Relaxed structures: Cd4Hg2SSe5

In Cd4Hg2SSe5, one Se atom in 15 (site 5 of 5) was replaced by P, Cl or Te. All runs used one cell of 36 atoms, in which the atoms and the lattice relaxed.

Cd4Hg2SSe5 (P3m1), relaxed in r2SCAN (VASP):
{"group": "P3m1", "cell": {"a": 4.327, "c": 21.17}, "sites": [["Cd", "1a", 0, 0, 0.1683], ["Cd", "1a", 0, 0, 0.5043], ["Cd", "1a", 0, 0, 0.8297], ["Cd", "1b", "1/3", "2/3", 0.3365], ["Hg", "1b", "1/3", "2/3", 0.0001], ["Hg", "1b", "1/3", "2/3", 0.6612], ["S", "1a", 0, 0, 0.6251], ["Se", "1a", 0, 0, 0.2942], ["Se", "1a", 0, 0, 0.9557], ["Se", "1b", "1/3", "2/3", 0.1265], ["Se", "1b", "1/3", "2/3", 0.4622], ["Se", "1b", "1/3", "2/3", 0.788]]}

Cd4Hg2SSe5 (P3m1), relaxed in LDA (GPAW):
{"group": "P3m1", "cell": {"a": 4.229, "c": 20.75}, "sites": [["Cd", "1a", 0, 0, 0.1693], ["Cd", "1a", 0, 0, 0.5044], ["Cd", "1a", 0, 0, 0.8293], ["Cd", "1b", "1/3", "2/3", 0.337], ["Hg", "1b", "1/3", "2/3", 0.0005], ["Hg", "1b", "1/3", "2/3", 0.6601], ["S", "1a", 0, 0, 0.6248], ["Se", "1a", 0, 0, 0.2945], ["Se", "1a", 0, 0, 0.9551], ["Se", "1b", "1/3", "2/3", 0.1268], ["Se", "1b", "1/3", "2/3", 0.4622], ["Se", "1b", "1/3", "2/3", 0.7877]]}

P substituting for Se (site 5 of 5) in Cd4Hg2SSe5 (P3m1), 1 in 15, relaxed in r2SCAN (VASP):
{"group": "P31m", "cell": {"a": 7.464, "c": 21.178}, "sites": [["Cd", "1a", 0, 0, 0.6634], ["Cd", "2b", "1/3", "2/3", 0.6629], ["Cd", "3c", 0, 0.6675, 0.8318], ["Cd", "3c", 0, 0.6676, 0.4944], ["Cd", "3c", 0, 0.6776, 0.1735], ["Hg", "1a", 0, 0, 0.002], ["Hg", "1a", 0, 0, 0.3226], ["Hg", "2b", "1/3", "2/3", 0.0004], ["Hg", "2b", "1/3", "2/3", 0.3405], ["P", "1a", 0, 0, 0.2075], ["S", "3c", 0, 0.6697, 0.3746], ["Se", "1a", 0, 0, 0.5385], ["Se", "1a", 0, 0, 0.8751], ["Se", "2b", "1/3", "2/3", 0.2123], ["Se", "2b", "1/3", "2/3", 0.5379], ["Se", "2b", "1/3", "2/3", 0.8742], ["Se", "3c", 0, 0.6651, 0.0457], ["Se", "3c", 0, 0.6664, 0.7064]]}

P substituting for Se (site 5 of 5) in Cd4Hg2SSe5 (P3m1), 1 in 15, relaxed in LDA (GPAW):
{"group": "P31m", "cell": {"a": 7.296, "c": 20.733}, "sites": [["Cd", "1a", 0, 0, 0.6632], ["Cd", "2b", "1/3", "2/3", 0.6627], ["Cd", "3c", 0, 0.6673, 0.8313], ["Cd", "3c", 0, 0.6674, 0.4945], ["Cd", "3c", 0, 0.6787, 0.1734], ["Hg", "1a", 0, 0, 0.0015], ["Hg", "1a", 0, 0, 0.3255], ["Hg", "2b", "1/3", "2/3", 0.0003], ["Hg", "2b", "1/3", "2/3", 0.3397], ["P", "1a", 0, 0, 0.2088], ["S", "3c", 0, 0.67, 0.375], ["Se", "1a", 0, 0, 0.5385], ["Se", "1a", 0, 0, 0.8746], ["Se", "2b", "1/3", "2/3", 0.2118], ["Se", "2b", "1/3", "2/3", 0.5379], ["Se", "2b", "1/3", "2/3", 0.8739], ["Se", "3c", 0, 0.6654, 0.0463], ["Se", "3c", 0, 0.6664, 0.7062]]}

Cl substituting for Se (site 5 of 5) in Cd4Hg2SSe5 (P3m1), 1 in 15, relaxed in r2SCAN (VASP):
{"group": "P31m", "cell": {"a": 7.529, "c": 21.246}, "sites": [["Cd", "1a", 0, 0, 0.6634], ["Cd", "2b", "1/3", "2/3", 0.6641], ["Cd", "3c", 0, 0.6501, 0.166], ["Cd", "3c", 0, 0.6646, 0.4967], ["Cd", "3c", 0, 0.6658, 0.8307], ["Cl", "1a", 0, 0, 0.2024], ["Hg", "1a", 0, 0, 0.3624], ["Hg", "1a", 0, 0, 0.997], ["Hg", "2b", "1/3", "2/3", 0.3441], ["Hg", "2b", "1/3", "2/3", 0.9986], ["S", "3c", 0, 0.6649, 0.3752], ["Se", "1a", 0, 0, 0.5376], ["Se", "1a", 0, 0, 0.8715], ["Se", "2b", "1/3", "2/3", 0.2134], ["Se", "2b", "1/3", "2/3", 0.5385], ["Se", "2b", "1/3", "2/3", 0.8724], ["Se", "3c", 0, 0.667, 0.7052], ["Se", "3c", 0, 0.6683, 0.0423]]}

Cl substituting for Se (site 5 of 5) in Cd4Hg2SSe5 (P3m1), 1 in 15, relaxed in LDA (GPAW):
{"group": "P31m", "cell": {"a": 7.361, "c": 20.741}, "sites": [["Cd", "1a", 0, 0, 0.3366], ["Cd", "2b", "1/3", "2/3", 0.3364], ["Cd", "3c", 0, 0.3347, 0.5034], ["Cd", "3c", 0, 0.3352, 0.1696], ["Cd", "3c", 0, 0.3455, 0.8329], ["Cl", "1a", 0, 0, 0.7934], ["Hg", "1a", 0, 0, 0.004], ["Hg", "1a", 0, 0, 0.6406], ["Hg", "2b", "1/3", "2/3", 0.0005], ["Hg", "2b", "1/3", "2/3", 0.6568], ["S", "3c", 0, 0.3354, 0.6252], ["Se", "1a", 0, 0, 0.1296], ["Se", "1a", 0, 0, 0.4627], ["Se", "2b", "1/3", "2/3", 0.1273], ["Se", "2b", "1/3", "2/3", 0.4622], ["Se", "2b", "1/3", "2/3", 0.7865], ["Se", "3c", 0, 0.3304, 0.9568], ["Se", "3c", 0, 0.3333, 0.2952]]}

Te substituting for Se (site 5 of 5) in Cd4Hg2SSe5 (P3m1), 1 in 15, relaxed in r2SCAN (VASP):
{"group": "P31m", "cell": {"a": 7.52, "c": 21.251}, "sites": [["Cd", "1a", 0, 0, 0.6628], ["Cd", "2b", "1/3", "2/3", 0.6648], ["Cd", "3c", 0, 0.6468, 0.1673], ["Cd", "3c", 0, 0.6653, 0.4975], ["Cd", "3c", 0, 0.6715, 0.8311], ["Hg", "1a", 0, 0, 0.0044], ["Hg", "1a", 0, 0, 0.3406], ["Hg", "2b", "1/3", "2/3", 0.3419], ["Hg", "2b", "1/3", "2/3", 0.9953], ["S", "3c", 0, 0.6652, 0.3772], ["Se", "1a", 0, 0, 0.5378], ["Se", "1a", 0, 0, 0.876], ["Se", "2b", "1/3", "2/3", 0.2141], ["Se", "2b", "1/3", "2/3", 0.5395], ["Se", "2b", "1/3", "2/3", 0.8703], ["Se", "3c", 0, 0.6613, 0.042], ["Se", "3c", 0, 0.668, 0.7057], ["Te", "1a", 0, 0, 0.2095]]}

Te substituting for Se (site 5 of 5) in Cd4Hg2SSe5 (P3m1), 1 in 15, relaxed in LDA (GPAW):
{"group": "P31m", "cell": {"a": 7.35, "c": 20.824}, "sites": [["Cd", "1a", 0, 0, 0.6623], ["Cd", "2b", "1/3", "2/3", 0.6644], ["Cd", "3c", 0, 0.6488, 0.1674], ["Cd", "3c", 0, 0.6651, 0.4974], ["Cd", "3c", 0, 0.6709, 0.8303], ["Hg", "1a", 0, 0, 0.0029], ["Hg", "1a", 0, 0, 0.343], ["Hg", "2b", "1/3", "2/3", 0.3422], ["Hg", "2b", "1/3", "2/3", 0.9954], ["S", "3c", 0, 0.6652, 0.3774], ["Se", "1a", 0, 0, 0.5377], ["Se", "1a", 0, 0, 0.8754], ["Se", "2b", "1/3", "2/3", 0.2141], ["Se", "2b", "1/3", "2/3", 0.5395], ["Se", "2b", "1/3", "2/3", 0.8702], ["Se", "3c", 0, 0.6617, 0.0425], ["Se", "3c", 0, 0.6681, 0.7054], ["Te", "1a", 0, 0, 0.2106]]}
